Relaxed structures: CuAlS2

The amount of B in CuAlS2 was varied, by putting it in place of one Al atom in cells of 32 and 16 atoms. In each cell the atoms and the lattice relaxed.

CuAlS2 (I-42d), relaxed in r2SCAN-L (VASP):
{"group": "I-42d", "cell": {"a": 5.299, "c": 10.451}, "sites": [["Al", "4b", 0, 0, 0.5], ["Cu", "4a", 0, 0, 0], ["S", "8d", 0.2407, 0.75, 0.625]]}

CuAlS2 (I-42d), relaxed in WC (SIESTA):
{"group": "I-42d", "cell": {"a": 5.279, "c": 10.517}, "sites": [["Al", "4b", 0, 0, 0.5], ["Cu", "4a", 0, 0, 0], ["S", "8d", 0.2485, 0.75, 0.625]]}

B substituting for Al in CuAlS2 (I-42d), 12.5% B, relaxed in HSE06 (VASP):
{"group": "I-4", "cell": {"a": 7.487, "c": 20.601}, "sites": [["Al", "2b", 0, 0, 0.5], ["Al", "2c", 0, 0.5, 0.25], ["Al", "2d", 0, 0.5, 0.75], ["Al", "8g", 0.2395, 0.2437, 0.1216], ["B", "2a", 0, 0, 0], ["Cu", "4e", 0, 0, 0.2559], ["Cu", "4f", 0, 0.5, 0.5016], ["Cu", "8g", 0.2408, 0.2471, 0.8783], ["S", "8g", 0.0026, 0.251, 0.1888], ["S", "8g", 0.0043, 0.7839, 0.946], ["S", "8g", 0.0047, 0.7541, 0.4377], ["S", "8g", 0.009, 0.2622, 0.6829]]}

B substituting for Al in CuAlS2 (I-42d), 12.5% B, relaxed in PBEsol (VASP):
{"group": "I-4", "cell": {"a": 7.366, "c": 20.64}, "sites": [["Al", "2b", 0, 0, 0.5], ["Al", "2c", 0, 0.5, 0.25], ["Al", "2d", 0, 0.5, 0.75], ["Al", "8g", 0.2408, 0.2433, 0.1217], ["B", "2a", 0, 0, 0], ["Cu", "4e", 0, 0, 0.2561], ["Cu", "4f", 0, 0.5, 0.5022], ["Cu", "8g", 0.2397, 0.2451, 0.8783], ["S", "8g", 0.0001, 0.2505, 0.4375], ["S", "8g", 0.0001, 0.7796, 0.9463], ["S", "8g", 0.0007, 0.7541, 0.189], ["S", "8g", 0.0027, 0.2576, 0.6828]]}

B substituting for Al in CuAlS2 (I-42d), 12.5% B, relaxed in r2SCAN (VASP):
{"group": "I-4", "cell": {"a": 7.421, "c": 20.639}, "sites": [["Al", "2b", 0, 0, 0.5], ["Al", "2c", 0, 0.5, 0.25], ["Al", "2d", 0, 0.5, 0.75], ["Al", "8g", 0.2405, 0.244, 0.1218], ["B", "2a", 0, 0, 0], ["Cu", "4e", 0, 0, 0.2558], ["Cu", "4f", 0, 0.5, 0.5022], ["Cu", "8g", 0.2401, 0.2466, 0.8782], ["S", "8g", 0.0011, 0.2489, 0.1888], ["S", "8g", 0.0024, 0.752, 0.4376], ["S", "8g", 0.0024, 0.7807, 0.9458], ["S", "8g", 0.0059, 0.2597, 0.6831]]}

B substituting for Al in CuAlS2 (I-42d), 12.5% B, relaxed in r2SCAN-L (VASP):
{"group": "I-4", "cell": {"a": 7.433, "c": 20.586}, "sites": [["Al", "2b", 0, 0, 0.5], ["Al", "2c", 0, 0.5, 0.25], ["Al", "2d", 0, 0.5, 0.75], ["Al", "8g", 0.2401, 0.2441, 0.1219], ["B", "2a", 0, 0, 0], ["Cu", "4e", 0, 0, 0.2567], ["Cu", "4f", 0, 0.5, 0.5017], ["Cu", "8g", 0.2389, 0.2465, 0.8787], ["S", "8g", 0.0016, 0.2495, 0.1889], ["S", "8g", 0.0032, 0.7532, 0.4375], ["S", "8g", 0.0041, 0.7812, 0.9459], ["S", "8g", 0.0068, 0.261, 0.6829]]}

B substituting for Al in CuAlS2 (I-42d), 12.5% B, relaxed in WC (SIESTA):
{"group": "I-4", "cell": {"a": 7.396, "c": 20.73}, "sites": [["Al", "2b", 0, 0, 0.5], ["Al", "2c", 0, 0.5, 0.25], ["Al", "2d", 0, 0.5, 0.75], ["Al", "8g", 0.2401, 0.2434, 0.1218], ["B", "2a", 0, 0, 0], ["Cu", "4e", 0, 0, 0.2564], ["Cu", "4f", 0, 0.5, 0.5029], ["Cu", "8g", 0.2391, 0.2454, 0.8784], ["S", "8g", 0.0003, 0.7795, 0.9463], ["S", "8g", 0.0006, 0.2513, 0.4376], ["S", "8g", 0.0016, 0.7547, 0.1892], ["S", "8g", 0.0027, 0.2575, 0.6826]]}

B substituting for Al in CuAlS2 (I-42d), 25% B, relaxed in HSE06 (VASP):
16
Lattice="-2.6276 2.6198 -5.0614 2.6276 -2.6198 -5.0614 -5.265 -5.2493 0" pbc="T T T"
Al -2.63 -0.002 -7.567
Cu -5.263 -2.627 -7.533
S -3.785 -4.124 -6.501
S -1.309 -1.242 -6.262
Al -0.1 -5.294 -5.065
Al -5.17 -5.2 -5.065
Cu -7.8 -2.614 -5.072
Cu -2.725 -2.641 -5.072
S -1.294 -3.92 -3.78
S 1.289 -1.324 -3.78
S -6.359 -3.79 -3.699
S -4.166 -1.464 -3.699
B -5.263 -2.627 -2.565
Cu -2.63 -0.002 -2.561
S -4.113 -3.75 -1.439
S -1.323 -1.382 -1.201

B substituting for Al in CuAlS2 (I-42d), 25% B, relaxed in PBEsol (VASP):
16
Lattice="-2.5846 2.5773 -5.0837 2.5846 -2.5773 -5.0837 -5.1699 -5.1553 0" pbc="T T T"
Cu -5.17 -2.578 -7.554
Al -2.585 0 -7.605
S -3.719 -4.011 -6.531
S -1.29 -1.273 -6.296
Al -0.078 -5.211 -5.087
Al -5.092 -5.099 -5.087
Cu -7.653 -2.556 -5.093
Cu -2.687 -2.599 -5.093
S -3.86 -6.454 -3.803
S -1.31 -3.857 -3.803
S -6.297 -3.718 -3.703
S -4.042 -1.438 -3.703
B -5.17 -2.578 -2.569
Cu -2.585 0 -2.585
S -4.036 -3.722 -1.448
S -1.295 -1.305 -1.212

B substituting for Al in CuAlS2 (I-42d), 25% B, relaxed in r2SCAN (VASP):
16
Lattice="-2.6051 2.5987 -5.0793 2.6051 -2.5987 -5.0793 -5.2157 -5.203 0" pbc="T T T"
Al -2.606 -0.001 -7.598
Cu -5.214 -2.603 -7.547
S -3.755 -4.062 -6.515
S -1.298 -1.255 -6.292
Al -0.086 -5.251 -5.082
Al -5.132 -5.152 -5.082
Cu -7.732 -2.588 -5.089
Cu -2.697 -2.618 -5.089
S -1.298 -3.892 -3.795
S 1.295 -1.309 -3.795
S -6.333 -3.759 -3.711
S -4.096 -1.447 -3.711
B -5.214 -2.603 -2.568
Cu -2.606 -0.001 -2.587
S -4.069 -3.742 -1.436
S -1.31 -1.346 -1.213

B substituting for Al in CuAlS2 (I-42d), 25% B, relaxed in r2SCAN-L (VASP):
16
Lattice="-2.6103 2.6035 -5.0701 2.6103 -2.6035 -5.0701 -5.2227 -5.209 0" pbc="T T T"
Al -2.611 -0.001 -7.588
Cu -5.222 -2.605 -7.527
S -3.764 -4.078 -6.505
S -1.304 -1.248 -6.28
Al -0.086 -5.253 -5.074
Al -5.138 -5.164 -5.074
Cu -7.724 -2.595 -5.081
Cu -2.72 -2.615 -5.081
S -1.294 -3.892 -3.792
S 1.293 -1.316 -3.792
S -6.331 -3.77 -3.703
S -4.114 -1.44 -3.703
B -5.222 -2.605 -2.565
Cu -2.611 -0.001 -2.573
S -4.07 -3.735 -1.435
S -1.308 -1.356 -1.21

B substituting for Al in CuAlS2 (I-42d), 25% B, relaxed in WC (SIESTA):
16
Lattice="-2.5962 2.5886 -5.1045 2.5962 -2.5886 -5.1045 -5.192 -5.1767 0" pbc="T T T"
Cu -5.192 -2.588 -7.569
Al -2.596 0 -7.633
S -3.733 -4.029 -6.557
S -1.292 -1.285 -6.323
Al -0.081 -5.231 -5.106
Al -5.111 -5.122 -5.106
Cu -7.683 -2.568 -5.116
Cu -2.701 -2.608 -5.116
S -3.869 -6.482 -3.815
S -1.323 -3.872 -3.815
S -6.325 -3.735 -3.719
S -4.059 -1.441 -3.719
B -5.192 -2.588 -2.58
Cu -2.596 0 -2.614
S -4.054 -3.737 -1.453
S -1.304 -1.304 -1.218
